Relaxed structures: La2NiHfO6

In La2NiHfO6, every Hf atom was replaced by Ti or Zr. Each began in the structure of La2NiHfO6, and the atoms and the lattice relaxed within its symmetry.

La2NiTiO6 (P4/mmm), held on the lattice of La2NiHfO6, spin-polarized, relaxed in PBEsol (Quantum ESPRESSO):
{"group": "P4/mmm", "cell": {"a": 3.989, "c": 7.913}, "sites": [["La", "2g", 0, 0, 0.2252], ["Ni", "1c", 0.5, 0.5, 0], ["O", "2e", 0, 0.5, 0.5], ["O", "2f", 0, 0.5, 0], ["O", "2h", 0.5, 0.5, 0.2549], ["Ti", "1d", 0.5, 0.5, 0.5]]}
